Crystal record: Pd6SnPb (R-3m)

Pd6SnPb was built from Pd3Sn (Pm-3m) by making a 2 + 2 superlattice of Sn and Pb (111) planes.

How was it computed?
Structure relaxed by r2SCAN in our DFT code. Also run on that structure: all-electron LDA (FLEUR). Relaxed separately: PBEsol (our DFT code) and the machine-learned potential PET-MAD-S 1.6.

Computing times, on virtual CPUs of a shared AMD EPYC server
Method | k-points | One run
r2SCAN (our DFT code) | 6×6×6 | 2.1 min on 1 CPU
r2SCAN (VASP) | 6×6×6 | not given
PBEsol (our DFT code) | 6×6×6 | 65 s on 1 CPU
LDA (FLEUR) | 6×6×6 | not given
LAK (VASP) | 6×6×6 | not given
PET-MAD-S 1.6 | n/a | under 1 s on 1 CPU
One run is the wall time to compute the 16-atom cell from scratch, at fixed geometry with those k-points, plus any analysis of its bands, orbitals and charges, which differs between methods.

The density of states is a broadened average over interpolated bands, and can be 20% or more from the value at the Fermi level itself. A review of the runs doubts the density of states, as the k-mesh, or the interpolation on it, may be too coarse.

What does the calculation predict?
Property | r2SCAN | PBEsol | PET-MAD-S 1.6 | LDA
Formation energy (eV/atom) | −0.416 | −0.422 | −0.408 | n/a
Volume per atom (Å³) | 16.45 | 16.08 | 16.52 | n/a
Bulk modulus (GPa) | n/a | n/a | 131 | n/a
Density of states within 0.4 eV of E_F (states/eV per atom) | 0.42 | 0.45 | n/a | 0.46

It has no band gap in r2SCAN, and the states at the Fermi level are mainly Pd d.

What is known of its stability?
At 0 K, PBEsol finds no imaginary vibration at the zone centre.

Where are the atoms?
The crystal is trigonal (R-3m). Its primitive cell in extended XYZ format, in Å:
16
Lattice="5.7104 0 0 -2.8552 4.9453 0 0 -3.2969 9.3202" pbc="T T T"
Pd 1.414 -0.817 9.283
Pd 1.416 2.479 6.96
Pd -1.416 0.817 4.691
Pd 1.441 -0.832 2.367
Pd 0 1.633 9.283
Pd 2.855 -0.014 6.96
Pd 0 -1.635 4.691
Pd 0 1.664 2.367
Pd -1.414 -0.817 9.283
Pd -1.416 2.479 6.96
Pd 1.416 0.817 4.691
Pd 4.269 -0.832 2.367
Pb 0 0 0.01
Pb 2.855 1.648 2.32
Sn 0 0 6.985
Sn 2.855 -1.648 4.665